Crystal record: KLaIn2Br6 (R3)

This crystal was modelled from RbLaTl2I6 (R3) by replacing Rb by K, then replacing Tl by In, then replacing I by Br.

Method
The geometry is from r2SCAN (our DFT code, 500 eV cutoff) under symmetry constraints. Single-point runs followed with the hybrid HSE06 (VASP). Values from PBEsol (our DFT code) follow a separate relaxation.

Computing times, on virtual CPUs of a shared AMD EPYC server
Method | k-points | One run
r2SCAN (our DFT code) | 4×4×4 | 84 s on 1 CPU
PBEsol (our DFT code) | 4×4×4 | 46 s on 1 CPU
SCAN+rVV10 (VASP) | 4×4×4 | not given
LAK (VASP) | 4×4×4 | not given
HSE06 (VASP) | 2×2×2 | not given
RS-DDH (VASP) | 2×2×2 | not given
One run is the wall time to compute the 10-atom cell from scratch, at fixed geometry with those k-points, plus any analysis of its bands, orbitals and charges, which differs between methods. One run of RS-DDH (VASP) leaves out the run for its permittivity.

The formation energy's elemental references include the Br2 molecule.

Structure
The crystal is trigonal (R3). Its primitive cell in extended XYZ format, in Å:
10
Lattice="4.1339 2.3867 6.7689 -4.1339 2.3867 6.7689 0 -4.7734 6.7689" pbc="T T T"
K 0 0 0.109
Br -1.652 -1.947 11.499
Br -0.86 2.405 11.499
Br 2.513 -0.457 11.499
Br 1.063 -1.988 8.112
Br -2.253 0.073 8.112
Br 1.19 1.915 8.112
La 0 0 10.052
In 0 0 16.116
In 0 0 5.807

K has 6 Br at 3.23 to 3.31 Å; La has 6 Br at 2.94 to 2.97 Å; In has 6 Br at 3.22 to 3.45 Å.

Properties
Property | r2SCAN | HSE06 | PBEsol
Band gap (eV) | 3.23 | 4.09 | 2.65
Formation energy (eV/atom) | −1.701 | n/a | −1.497
Volume per atom (Å³) | 40.07 | n/a | 38.53
Mean static permittivity | n/a | n/a | 10.9
Bulk modulus (GPa) | n/a | n/a | 13
Harmonic-mean hole mass (m_e) | 1.76 | n/a | 1.28

In r2SCAN the gap is nearly direct; the valence edge is mainly In s and Br p; the conduction edge is mainly La f.

Stability
At 0 K, r2SCAN finds no imaginary vibration at the zone centre.